Relaxed structures: Mg2Cd2S3Se

One point defect at a time was put into Mg2Cd2S3Se: Cd-on-Mg antisite; S vacancy (next to 2 Cd and 4 Mg); Cd vacancy. The perfect cell has 32 atoms. Its lattice was held, and the atoms relaxed.

Mg2Cd2S3Se (Cmmm), relaxed in r2SCAN:
{"group": "Cmmm", "cell": {"a": 7.647, "b": 10.842, "c": 3.822}, "sites": [["Cd", "4i", 0, 0.2474, 0], ["Mg", "4h", 0.2432, 0, 0.5], ["S", "2a", 0, 0, 0], ["S", "4f", 0.25, 0.25, 0.5], ["Se", "2b", 0, 0.5, 0]]}

Mg2Cd2S3Se (Cmmm), relaxed in PBEsol:
{"group": "Cmmm", "cell": {"a": 7.592, "b": 10.752, "c": 3.794}, "sites": [["Cd", "4i", 0, 0.2472, 0], ["Mg", "4h", 0.2428, 0, 0.5], ["S", "2a", 0, 0, 0], ["S", "4f", 0.25, 0.25, 0.5], ["Se", "2b", 0, 0.5, 0]]}

Mg2Cd2S3Se (Cmmm), relaxed in r2SCAN+D4:
{"group": "Cmmm", "cell": {"a": 7.617, "b": 10.799, "c": 3.807}, "sites": [["Cd", "4i", 0, 0.2473, 0], ["Mg", "4h", 0.2431, 0, 0.5], ["S", "2a", 0, 0, 0], ["S", "4f", 0.25, 0.25, 0.5], ["Se", "2b", 0, 0.5, 0]]}

A neutral Cd-on-Mg antisite in Mg2Cd2S3Se (Cmmm), 32-atom cell, relaxed in r2SCAN:
{"group": "Imm2", "cell": {"a": 10.842, "b": 15.288, "c": 7.647}, "sites": [["Cd", "2b", 0, 0.5, 0.2458], ["Cd", "8e", 0.2473, 0.1251, 0.0005], ["Cd", "8e", 0.2474, 0.3747, 0.9993], ["Mg", "2a", 0, 0, 0.2433], ["Mg", "2a", 0, 0, 0.7566], ["Mg", "2b", 0, 0.5, 0.7573], ["Mg", "4d", 0, 0.2472, 0.7576], ["Mg", "4d", 0, 0.2499, 0.2426], ["S", "4c", 0.2442, 0, 0.7507], ["S", "4c", 0.2493, 0.5, 0.7507], ["S", "4d", 0, 0.1247, 0.0013], ["S", "4d", 0, 0.3723, 0.9949], ["S", "8e", 0.2492, 0.2508, 0.2492], ["Se", "4d", 0, 0.1249, 0.4985], ["Se", "4d", 0, 0.3727, 0.5044]]}

A neutral Cd-on-Mg antisite in Mg2Cd2S3Se (Cmmm), 32-atom cell, relaxed in PBEsol:
{"group": "Imm2", "cell": {"a": 10.752, "b": 15.176, "c": 7.592}, "sites": [["Cd", "2b", 0, 0.5, 0.2456], ["Cd", "8e", 0.2471, 0.1251, 0.0004], ["Cd", "8e", 0.2472, 0.3748, 0.9992], ["Mg", "2a", 0, 0, 0.2428], ["Mg", "2a", 0, 0, 0.757], ["Mg", "2b", 0, 0.5, 0.7579], ["Mg", "4d", 0, 0.2472, 0.758], ["Mg", "4d", 0, 0.2501, 0.2423], ["S", "4c", 0.2453, 0, 0.7507], ["S", "4c", 0.2495, 0.5, 0.7507], ["S", "4d", 0, 0.1246, 0.0012], ["S", "4d", 0, 0.3726, 0.9955], ["S", "8e", 0.2494, 0.2507, 0.2491], ["Se", "4d", 0, 0.1249, 0.4986], ["Se", "4d", 0, 0.373, 0.504]]}

A neutral Cd-on-Mg antisite in Mg2Cd2S3Se (Cmmm), 32-atom cell, relaxed in r2SCAN+D4:
{"group": "Imm2", "cell": {"a": 10.799, "b": 15.228, "c": 7.617}, "sites": [["Cd", "2b", 0, 0.5, 0.2457], ["Cd", "8e", 0.2473, 0.1251, 0.0005], ["Cd", "8e", 0.2473, 0.3747, 0.9993], ["Mg", "2a", 0, 0, 0.2432], ["Mg", "2a", 0, 0, 0.7566], ["Mg", "2b", 0, 0.5, 0.7573], ["Mg", "4d", 0, 0.2472, 0.7576], ["Mg", "4d", 0, 0.2499, 0.2425], ["S", "4c", 0.2441, 0, 0.7507], ["S", "4c", 0.2493, 0.5, 0.7507], ["S", "4d", 0, 0.1247, 0.0013], ["S", "4d", 0, 0.3722, 0.9947], ["S", "8e", 0.2492, 0.2508, 0.2493], ["Se", "4d", 0, 0.1249, 0.4984], ["Se", "4d", 0, 0.3727, 0.5045]]}

A neutral S vacancy (next to 2 Cd and 4 Mg) in Mg2Cd2S3Se (Cmmm), 32-atom cell, relaxed in r2SCAN:
{"group": "Immm", "cell": {"a": 7.647, "b": 10.842, "c": 15.288}, "sites": [["Cd", "4g", 0, 0.2494, 0], ["Cd", "4h", 0, 0.1594, 0.5], ["Cd", "8l", 0, 0.2464, 0.2492], ["Mg", "8m", 0.2403, 0.5, 0.1364], ["Mg", "8m", 0.2487, 0.5, 0.383], ["S", "2a", 0, 0, 0], ["S", "4i", 0, 0, 0.2431], ["S", "16o", 0.2459, 0.2385, 0.3763], ["Se", "2b", 0, 0.5, 0.5], ["Se", "2d", 0, 0.5, 0], ["Se", "4j", 0, 0.5, 0.2588]]}

A neutral S vacancy (next to 2 Cd and 4 Mg) in Mg2Cd2S3Se (Cmmm), 32-atom cell, relaxed in PBEsol:
{"group": "Immm", "cell": {"a": 7.592, "b": 10.752, "c": 15.176}, "sites": [["Cd", "4g", 0, 0.2479, 0], ["Cd", "4h", 0, 0.2042, 0.5], ["Cd", "8l", 0, 0.2466, 0.2502], ["Mg", "8m", 0.2479, 0, 0.1206], ["Mg", "8m", 0.2493, 0.5, 0.1306], ["S", "2a", 0, 0, 0], ["S", "4i", 0, 0, 0.2481], ["S", "16o", 0.2493, 0.2443, 0.3754], ["Se", "2b", 0, 0.5, 0.5], ["Se", "2d", 0, 0.5, 0], ["Se", "4j", 0, 0.5, 0.2542]]}

A neutral S vacancy (next to 2 Cd and 4 Mg) in Mg2Cd2S3Se (Cmmm), 32-atom cell, relaxed in r2SCAN+D4:
{"group": "Immm", "cell": {"a": 7.617, "b": 10.799, "c": 15.228}, "sites": [["Cd", "4g", 0, 0.249, 0], ["Cd", "4h", 0, 0.1591, 0.5], ["Cd", "8l", 0, 0.2465, 0.249], ["Mg", "8m", 0.241, 0.5, 0.1361], ["Mg", "8m", 0.2487, 0.5, 0.3829], ["S", "2a", 0, 0, 0], ["S", "4i", 0, 0, 0.2433], ["S", "16o", 0.2455, 0.239, 0.3765], ["Se", "2b", 0, 0.5, 0.5], ["Se", "2d", 0, 0.5, 0], ["Se", "4j", 0, 0.5, 0.2585]]}

A neutral Cd vacancy in Mg2Cd2S3Se (Cmmm), 32-atom cell, relaxed in r2SCAN:
{"group": "Imm2", "cell": {"a": 7.647, "b": 15.288, "c": 10.842}, "sites": [["Cd", "2a", 0, 0, 0.2464], ["Cd", "2a", 0, 0, 0.7536], ["Cd", "2b", 0, 0.5, 0.7502], ["Cd", "4d", 0, 0.2479, 0.7534], ["Cd", "4d", 0, 0.2546, 0.2469], ["Mg", "8e", 0.237, 0.3775, 0.0074], ["Mg", "8e", 0.2451, 0.1244, 0.9962], ["S", "2a", 0, 0, 0.0008], ["S", "2b", 0, 0.5, 0.9893], ["S", "4d", 0, 0.2521, 0.0023], ["S", "8e", 0.243, 0.1271, 0.7524], ["S", "8e", 0.2469, 0.1266, 0.2468], ["Se", "2a", 0, 0, 0.4988], ["Se", "2b", 0, 0.5, 0.5016], ["Se", "4d", 0, 0.2482, 0.4976]]}

A neutral Cd vacancy in Mg2Cd2S3Se (Cmmm), 32-atom cell, relaxed in PBEsol:
{"group": "Imm2", "cell": {"a": 7.592, "b": 15.176, "c": 10.752}, "sites": [["Cd", "2a", 0, 0, 0.2465], ["Cd", "2a", 0, 0, 0.7537], ["Cd", "2b", 0, 0.5, 0.7498], ["Cd", "4d", 0, 0.2475, 0.7536], ["Cd", "4d", 0, 0.255, 0.2468], ["Mg", "8e", 0.2373, 0.3771, 0.0056], ["Mg", "8e", 0.2444, 0.1245, 0.997], ["S", "2a", 0, 0, 0.0017], ["S", "2b", 0, 0.5, 0.9882], ["S", "4d", 0, 0.2516, 0.0025], ["S", "8e", 0.2426, 0.1269, 0.7522], ["S", "8e", 0.2463, 0.1271, 0.248], ["Se", "2a", 0, 0, 0.4985], ["Se", "2b", 0, 0.5, 0.502], ["Se", "4d", 0, 0.2485, 0.4978]]}

A neutral Cd vacancy in Mg2Cd2S3Se (Cmmm), 32-atom cell, relaxed in r2SCAN+D4:
{"group": "Imm2", "cell": {"a": 7.617, "b": 15.228, "c": 10.799}, "sites": [["Cd", "2a", 0, 0, 0.2464], ["Cd", "2a", 0, 0, 0.7536], ["Cd", "2b", 0, 0.5, 0.7502], ["Cd", "4d", 0, 0.2476, 0.7534], ["Cd", "4d", 0, 0.2546, 0.2469], ["Mg", "8e", 0.237, 0.3775, 0.0072], ["Mg", "8e", 0.2453, 0.1243, 0.9962], ["S", "2a", 0, 0, 0.001], ["S", "2b", 0, 0.5, 0.99], ["S", "4d", 0, 0.2518, 0.0022], ["S", "8e", 0.2439, 0.1267, 0.7523], ["S", "8e", 0.2471, 0.1266, 0.2471], ["Se", "2a", 0, 0, 0.4988], ["Se", "2b", 0, 0.5, 0.5009], ["Se", "4d", 0, 0.2482, 0.4978]]}
